Sc2NiGa8 (P4/mmm)

The starting structure is Materials Project mp-1208973.

Method
VASP relaxed the atoms and the lattice in PBE, with PBE PAW potentials (Sc_sv, Ni_pv, Ga_d), a 520 eV cutoff, Gaussian smearing of 0.1 eV and 6×6×3 k-points along the computed cell's own vectors. The spins are collinear and spin–orbit coupling is left out, so no moment has an orbital part. An atom's moment is the part within a sphere round it, so the atoms' moments needn't add up to the cell's.

Computing times, on virtual CPUs of a shared Intel Xeon server
Method | k-points | Work | Runs | Total CPU time
PBE (VASP) | 6×6×3 | 1 cell of 11 atoms, relaxed | 7 | 3.7 h
A total includes any relaxation, mostly from another method's geometry, and further runs for band edges, spin states, other properties or references, whose cells and meshes can differ.

The PBE formation energy is against the pure elements, each relaxed by the same method, and has no fitted corrections. In a test on known compounds, such values lay typically 0.05 eV per atom from measured enthalpies, and over 0.18 in one case of ten. It doesn't show whether the crystal is stable against other compounds.

Structure
The crystal is tetragonal (P4/mmm). Its 11-atom cell in POSCAR format:
Sc2NiGa8
1.0
4.1569 0 0
0 4.1569 0
0 0 10.7499
Sc Ni Ga
2 1 8
Direct
0 0 0.3095
0 0 0.6905
0 0 0
0 0.5 0.1246
0 0.5 0.8754
0.5 0 0.1246
0.5 0 0.8754
0 0.5 0.5
0.5 0 0.5
0.5 0.5 0.3068
0.5 0.5 0.6932

Spin moments in μB, in the same order of atoms:
PBE: 0.00 0.00 0.00 0.00 0.00 0.00 0.00 0.00 0.00 0.00 0.00

Results
Net spin moment of the 11-atom cell: PBE gives 0.00 μB
Formation energy: PBE gives −0.462 eV/atom
Volume: PBE gives 16.89 Å³ per atom

In PBE the state given has no atom with a moment of 0.1 μB or more, and no gap or one of under 0.1 eV. Its spins started with sizes of 1.5 μB on Ni. The crystal was first relaxed from a start with parallel spins, and two other patterns of signs were then tried at that geometry. Both ended with much the same moments as the first. An order that wasn't tried may lie lower. The relaxation kept the symmetry of the atoms and their starting spins. Any distortions of under 0.02 Å were then averaged out.